Relaxed structures: HfS2

In HfS2, every Hf atom was replaced by Ti or Zr. Each began in the structure of HfS2, and the atoms and the lattice relaxed within its symmetry.

HfS2 (R-3m), relaxed in r2SCAN+D3(BJ)+SOC:
{"group": "R-3m", "cell": {"a": 3.63, "c": 17.996}, "sites": [["Hf", "3a", 0, 0, 0], ["S", "6c", 0, 0, 0.2536]]}

TiS2 (R-3m), relaxed in r2SCAN+D3(BJ):
{"group": "R-3m", "cell": {"a": 3.404, "c": 17.669}, "sites": [["S", "6c", 0, 0, 0.2538], ["Ti", "3a", 0, 0, 0]]}

TiS2 (R-3m), relaxed in rVV10:
{"group": "R-3m", "cell": {"a": 3.437, "c": 17.752}, "sites": [["S", "6c", 0, 0, 0.253], ["Ti", "3a", 0, 0, 0]]}

TiS2 (R-3m), relaxed in r2SCAN+D3(BJ)+SOC:
{"group": "R-3m", "cell": {"a": 3.403, "c": 17.67}, "sites": [["S", "6c", 0, 0, 0.2538], ["Ti", "3a", 0, 0, 0]]}

ZrS2 (R-3m), relaxed in r2SCAN+D3(BJ)+SOC:
{"group": "R-3m", "cell": {"a": 3.675, "c": 17.904}, "sites": [["S", "6c", 0, 0, 0.253], ["Zr", "3a", 0, 0, 0]]}

TiS2 (R-3m), held on the lattice of HfS2, relaxed in r2SCAN+D3(BJ):
{"group": "R-3m", "cell": {"a": 3.633, "c": 17.992}, "sites": [["S", "6c", 0, 0, 0.2602], ["Ti", "3a", 0, 0, 0]]}

TiS2 (R-3m), held on the lattice of HfS2, relaxed in rVV10:
{"group": "R-3m", "cell": {"a": 3.672, "c": 17.91}, "sites": [["S", "6c", 0, 0, 0.259], ["Ti", "3a", 0, 0, 0]]}

TiS2 (R-3m), held on the lattice of HfS2, relaxed in r2SCAN+D3(BJ)+SOC:
{"group": "R-3m", "cell": {"a": 3.63, "c": 17.995}, "sites": [["S", "6c", 0, 0, 0.2602], ["Ti", "3a", 0, 0, 0]]}
